Monoclinic Pd5Se4 from first principles

The starting structure is a calculated one from the Open Quantum Materials Database.

How was it computed?
We optimised the atoms and lattice with plane-wave PBEsol, keeping the symmetry. We then ran the hybrid HSE06 on the result. For comparison we relaxed it with the machine-learned potential PET-OMAD-S.

Computing times, on virtual CPUs of a shared AMD EPYC server
Method | k-points | One run
PBEsol | 5×8×3 | 87 s on 2 CPUs
r2SCAN | 5×8×3 | 60 s on 2 CPUs
HSE06 | 5×8×3 | 80 s on 16 CPUs
PET-OMAD-S | n/a | under 1 s on 1 CPU
One run is the wall time to compute the 18-atom cell from scratch, at fixed geometry with those k-points, plus any analysis of its bands, orbitals and charges, which differs between methods.

HSE06 tends to make a metal's bands too wide and its moments too large, so a GGA is often nearer to measurement. The density of states is a broadened average over interpolated bands, and can be 20% or more from the value at the Fermi level itself.

Where are the atoms?
The crystal is monoclinic (P21/c). Its primitive cell in POSCAR format:
Pd5Se4
1.0
6.618 0 -0.0082
0 4.58 0
-2.2737 0 10.8328
Se Pd
8 10
Direct
0.0865 0.6352 0.863
0.9135 0.3648 0.137
0.9135 0.1352 0.637
0.0865 0.8648 0.363
0.4857 0.0412 0.8562
0.5143 0.9588 0.1438
0.5143 0.5412 0.6438
0.4857 0.4588 0.3562
0 0.5 0.5
0 0 0
0.2244 0.6653 0.1771
0.7756 0.3347 0.8229
0.7756 0.1653 0.3229
0.2244 0.8347 0.6771
0.3297 0.1675 0.5029
0.6703 0.8325 0.4971
0.6703 0.6675 0.9971
0.3297 0.3325 0.0029

What does the calculation predict?
Property | PBEsol | HSE06 | PET-OMAD-S
Formation energy (eV/atom) | −0.305 | n/a | −0.305
Volume per atom (Å³) | 18.24 | n/a | 18.22
Bulk modulus (GPa) | 122 | n/a | 118
Density of states within 0.4 eV of E_F (states/eV per atom) | 0.43 | 0.33 | n/a
Shear modulus (GPa) | 29 | n/a | 22
Debye temperature from elasticity (K) | 235 | n/a | 207

It has no band gap in PBEsol, and the states at the Fermi level are mainly Pd d and Se p. It has none in HSE06 either.

What is known of its stability?
At 0 K, PBEsol finds no imaginary vibration at the zone centre.